Relaxed structures: Ca3PbF8

Biaxial strain was applied to Ca3PbF8 in the (001) plane. Positive strain is tensile. The atoms and the rest of the lattice relaxed, so that the only stress is the imposed one.

Ca3PbF8 (Pm-3m), -0.8% biaxial strain in the (001) plane, relaxed in r2SCAN:
{"group": "P4/mmm", "cell": {"a": 5.524, "c": 5.6}, "sites": [["Ca", "1c", 0.5, 0.5, 0], ["Ca", "2e", 0, 0.5, 0.5], ["F", "8r", 0.259, 0.259, 0.2594], ["Pb", "1a", 0, 0, 0]]}

Ca3PbF8 (Pm-3m), -0.8% biaxial strain in the (001) plane, relaxed in PBEsol:
{"group": "P4/mmm", "cell": {"a": 5.506, "c": 5.581}, "sites": [["Ca", "1c", 0.5, 0.5, 0], ["Ca", "2e", 0, 0.5, 0.5], ["F", "8r", 0.2591, 0.2591, 0.2594], ["Pb", "1a", 0, 0, 0]]}

Ca3PbF8 (Pm-3m), +0.8% biaxial strain in the (001) plane, relaxed in r2SCAN:
{"group": "P4/mmm", "cell": {"a": 5.613, "c": 5.539}, "sites": [["Ca", "1c", 0.5, 0.5, 0], ["Ca", "2e", 0, 0.5, 0.5], ["F", "8r", 0.2591, 0.2591, 0.2587], ["Pb", "1a", 0, 0, 0]]}

Ca3PbF8 (Pm-3m), +0.8% biaxial strain in the (001) plane, relaxed in PBEsol:
{"group": "P4/mmm", "cell": {"a": 5.594, "c": 5.52}, "sites": [["Ca", "1c", 0.5, 0.5, 0], ["Ca", "2e", 0, 0.5, 0.5], ["F", "8r", 0.2591, 0.2591, 0.2587], ["Pb", "1a", 0, 0, 0]]}

Ca3PbF8 (Pm-3m), +1.6% biaxial strain in the (001) plane, relaxed in r2SCAN:
{"group": "P4/mmm", "cell": {"a": 5.658, "c": 5.51}, "sites": [["Ca", "1c", 0.5, 0.5, 0], ["Ca", "2e", 0, 0.5, 0.5], ["F", "8r", 0.2591, 0.2591, 0.2583], ["Pb", "1a", 0, 0, 0]]}

Ca3PbF8 (Pm-3m), +1.6% biaxial strain in the (001) plane, relaxed in PBEsol:
{"group": "P4/mmm", "cell": {"a": 5.639, "c": 5.491}, "sites": [["Ca", "1c", 0.5, 0.5, 0], ["Ca", "2e", 0, 0.5, 0.5], ["F", "8r", 0.2591, 0.2591, 0.2584], ["Pb", "1a", 0, 0, 0]]}

Ca3PbF8 (Pm-3m), +1.6% biaxial strain in the (001) plane, other dimensions held, relaxed in r2SCAN:
{"group": "P4/mmm", "cell": {"a": 5.658, "c": 5.569}, "sites": [["Ca", "1c", 0.5, 0.5, 0], ["Ca", "2e", 0, 0.5, 0.5], ["F", "8r", 0.2589, 0.2589, 0.2584], ["Pb", "1a", 0, 0, 0]]}

Ca3PbF8 (Pm-3m), +1.6% biaxial strain in the (001) plane, other dimensions held, relaxed in PBEsol:
{"group": "P4/mmm", "cell": {"a": 5.639, "c": 5.55}, "sites": [["Ca", "1c", 0.5, 0.5, 0], ["Ca", "2e", 0, 0.5, 0.5], ["F", "8r", 0.2589, 0.2589, 0.2585], ["Pb", "1a", 0, 0, 0]]}
